Relaxed structures: FeCo5Pd

A uniaxial stress strained FeCo5Pd along [11-20]. Positive strain is tensile. The atoms and the rest of the lattice relaxed, so that the only stress is the imposed one.

FeCo5Pd (R3m), -0.8% uniaxial strain along [11-20], spin-polarized, relaxed in PBEsol:
{"group": "Cm", "cell": {"a": 4.395, "b": 2.509, "c": 14.323, "beta": 95.53}, "sites": [["Co", "2a", 0.0029, 0, 0.0039], ["Co", "2a", 0.0724, 0.5, 0.7243], ["Co", "2a", 0.1384, 0, 0.4162], ["Co", "2a", 0.2147, 0.5, 0.1412], ["Co", "2a", 0.4275, 0, 0.2807], ["Fe", "2a", 0.2883, 0, 0.8633], ["Pd", "2a", 0.3558, 0.5, 0.5703]]}

FeCo5Pd (R3m), -1.6% uniaxial strain along [11-20], spin-polarized, relaxed in PBEsol:
{"group": "Cm", "cell": {"a": 4.41, "b": 2.489, "c": 14.339, "beta": 95.21}, "sites": [["Co", "2a", 0.0043, 0, 0.004], ["Co", "2a", 0.0703, 0.5, 0.7243], ["Co", "2a", 0.1381, 0, 0.4162], ["Co", "2a", 0.2155, 0.5, 0.1412], ["Co", "2a", 0.428, 0, 0.2807], ["Fe", "2a", 0.2888, 0, 0.8633], ["Pd", "2a", 0.355, 0.5, 0.5703]]}

FeCo5Pd (R3m), -2.4% uniaxial strain along [11-20], spin-polarized, relaxed in PBEsol:
{"group": "Cm", "cell": {"a": 4.424, "b": 2.469, "c": 14.357, "beta": 94.93}, "sites": [["Co", "2a", 0.0049, 0, 0.0041], ["Co", "2a", 0.0694, 0.5, 0.7242], ["Co", "2a", 0.1381, 0, 0.4161], ["Co", "2a", 0.216, 0.5, 0.1412], ["Co", "2a", 0.4284, 0, 0.2807], ["Fe", "2a", 0.2886, 0, 0.8634], ["Pd", "2a", 0.3547, 0.5, 0.5702]]}

FeCo5Pd (R3m), -2.4% uniaxial strain along [11-20], other dimensions held, spin-polarized, relaxed in PBEsol:
{"group": "Cm", "cell": {"a": 4.381, "b": 2.469, "c": 14.308, "beta": 95.86}, "sites": [["Co", "2a", 0.0011, 0, 0.0039], ["Co", "2a", 0.0735, 0.5, 0.7242], ["Co", "2a", 0.1398, 0, 0.4163], ["Co", "2a", 0.2144, 0.5, 0.1412], ["Co", "2a", 0.4274, 0, 0.2807], ["Fe", "2a", 0.287, 0, 0.8633], ["Pd", "2a", 0.3567, 0.5, 0.5703]]}
